Crystal record: Hf3TeSe (Cmcm)

Hf3TeSe was built from Hf3Te2 (I4/mmm) by replacing 50% of the Te by Se in an ordered pattern.

Structure relaxed by r2SCAN+D3(BJ) in our DFT code. Relaxed separately: the hybrid HSE06+D3(BJ) (our DFT code), rVV10 (our DFT code) and SCAN+rVV10 (VASP).

Computing times, on virtual CPUs of a shared AMD EPYC server
Method | k-points | One run
r2SCAN+D3(BJ) (our DFT code) | 6×6×6 | 1.9 min on 1 CPU
r2SCAN+D3(BJ) (VASP) | 6×6×6 | not given
rVV10 (our DFT code) | 6×6×6 | 93 s on 1 CPU
r2SCAN+rVV10 (VASP) | 6×6×6 | not given
SCAN+rVV10 (VASP) | 6×6×6 | not given
HSE12s (our DFT code) | 6×6×6 | 84 s on 12 CPUs
HSE06+D3(BJ) (our DFT code) | 6×6×6 | 62 s on 12 CPUs
One run is the wall time to compute the 10-atom cell from scratch, at fixed geometry with those k-points, plus any analysis of its bands, orbitals and charges, which differs between methods.

HSE06+D3(BJ) (our DFT code): In tests on layered crystals, this functional made a layer's own lattice about 1% too small, and put the layers about 3% too close. HSE06+D3(BJ) tends to make a metal's bands too wide and its moments too large, so a GGA is often nearer to measurement. SCAN+rVV10 is the meta-GGA SCAN with nonlocal correlation for dispersion forces. The density of states is a broadened average over interpolated bands, and can be 20% or more from the value at the Fermi level itself.

Formation energy (eV/atom): r2SCAN+D3(BJ) gives −0.893, HSE06+D3(BJ) gives −0.940, rVV10 gives −0.695, SCAN+rVV10 gives −0.820
Volume per atom (Å³): r2SCAN+D3(BJ) gives 23.42, HSE06+D3(BJ) gives 21.62, rVV10 gives 24.33, SCAN+rVV10 gives 23.27
Bulk modulus (GPa): rVV10 gives 51
Density of states within 0.4 eV of E_F (states/eV per atom): r2SCAN+D3(BJ) gives 0.39, HSE06+D3(BJ) gives 0.30, rVV10 gives 0.51, SCAN+rVV10 gives 0.43
Shear modulus (GPa): rVV10 gives 30

It has no band gap in r2SCAN+D3(BJ), and the states at the Fermi level are mainly Hf d. It has none in HSE12s or HSE06+D3(BJ) either.

At 0 K, r2SCAN+D3(BJ) finds no imaginary vibration at the zone centre. Its r2SCAN+D3(BJ) energy of mixing from Hf3Te2 and Hf3Se2 in the I4/mmm structure is +12 meV/atom.

The crystal is orthorhombic (Cmcm). Its primitive cell in fractional coordinates:
a, b, c = 5.094, 5.082, 9.396 Å; α, β, γ = 105.69°, 90°, 90°
Se 0 0.153 0.306
Se 0.5 0.347 0.694
Te 0.5 0.6726 0.3453
Te 0 0.8274 0.6547
Hf 0 0.9982 0.9963
Hf 0.5 0.5018 0.0037
Hf 0 0.4026 0.8053
Hf 0.5 0.903 0.806
Hf 0.5 0.0974 0.1947
Hf 0 0.597 0.194